Crystal record: CdSc2SnO6 (P-3m1)

This crystal was modelled from CdAl2SnO6 (P-3m1; itself made from InAlO3 by substitution) by replacing Al by Sc.

The geometry is from r2SCAN+D3(BJ) (VASP, 520 eV cutoff) under symmetry constraints. Single-point runs followed with the hybrid HSE06 (VASP). Values from rev-vdW-DF2 (VASP) follow a separate relaxation.

Computing times, on virtual CPUs of a shared Intel Xeon server
Method | k-points | One run
r2SCAN+D3(BJ) (VASP) | 9×9×2 | 3.5 min on 1 CPU
rev-vdW-DF2 (VASP) | 9×9×2 | 2.3 min on 1 CPU
r2SCAN+rVV10 (VASP) | 9×9×2 | 5.5 min on 1 CPU
HSE06 (VASP) | 5×5×1 | 4.6 min on 2 CPUs
One run is the wall time to compute the 10-atom cell from scratch, at fixed geometry with those k-points, plus any analysis of its bands, orbitals and charges, which differs between methods.

A machine-learned potential finds that this structure, once disturbed, distorts and gains at least 5 meV per atom.

The crystal is trigonal (P-3m1). Its primitive cell in fractional coordinates:
a, b, c = 3.448, 3.448, 12.484 Å; α, β, γ = 90°, 90°, 120°
O 0 0 0.714
O 0 0 0.286
O 0.3333 0.6667 0.9032
O 0.3333 0.6667 0.565
O 0.6667 0.3333 0.0968
O 0.6667 0.3333 0.435
Sc 0.3333 0.6667 0.7518
Sc 0.6667 0.3333 0.2482
Cd 0 0 0
Sn 0 0 0.5

At 0 K, the machine-learned potential MACE-MPA-0+D3(BJ) finds it unstable, with imaginary vibration in a supercell of 40 atoms (down to 57i cm⁻¹).

Property | r2SCAN+D3(BJ) | HSE06 | rev-vdW-DF2
Band gap (eV) | 0.85 | 1.47 | 0.24
Formation energy (eV/atom) | −2.581 | n/a | −2.483
Volume per atom (Å³) | 12.85 | n/a | 13.13
Harmonic-mean electron mass (m_e) | 0.574 | n/a | n/a
Harmonic-mean hole mass (m_e) | 1.95 | n/a | n/a

In r2SCAN+D3(BJ) the gap is direct; the valence edge is mainly O p; the conduction edge is mainly Sn s and O p.